Relaxed structures: HfSSe

The amount of Cl in HfSSe was varied, by putting it in place of one Se atom (site 1 of 4) in cells of 36 and 12 atoms. In each cell the atoms and the lattice relaxed.

Cl substituting for Se (site 1 of 4) in HfSSe (P3m1), 8.33% Cl, spin-polarized, relaxed in PBE+D3(BJ) (GPAW):
{"group": "P31m", "cell": {"a": 6.319, "c": 23.704}, "sites": [["Cl", "1a", 0, 0, 0.19], ["Hf", "3c", 0, 0.3333, 0.7518], ["Hf", "3c", 0, 0.3334, 0.0018], ["Hf", "3c", 0, 0.3334, 0.4925], ["Hf", "3c", 0, 0.3505, 0.254], ["S", "1a", 0, 0, 0.4327], ["S", "1a", 0, 0, 0.9412], ["S", "2b", "1/3", "2/3", 0.4326], ["S", "2b", "1/3", "2/3", 0.9412], ["S", "3c", 0, 0.6668, 0.0629], ["S", "3c", 0, 0.6742, 0.3128], ["Se", "1a", 0, 0, 0.6836], ["Se", "2b", "1/3", "2/3", 0.1828], ["Se", "2b", "1/3", "2/3", 0.6836], ["Se", "3c", 0, 0.6667, 0.82], ["Se", "3c", 0, 0.6667, 0.5616]]}

Cl substituting for Se (site 1 of 4) in HfSSe (P3m1), 25% Cl, spin-polarized, relaxed in PBE+D3(BJ) (GPAW):
12
Lattice="3.6263 0 0 -1.8131 3.1405 0 0 0 23.6506" pbc="T T T"
Hf 0 2.094 0.067
S 1.813 1.047 1.536
Cl 0 0 4.369
Hf 0 2.094 5.984
S 1.813 1.047 7.378
S 0 0 10.203
Hf 0 2.094 11.633
Se 1.813 1.047 13.277
Se 0 0 16.16
Hf 0 2.094 17.787
Se 1.813 1.047 19.411
S 0 0 22.275
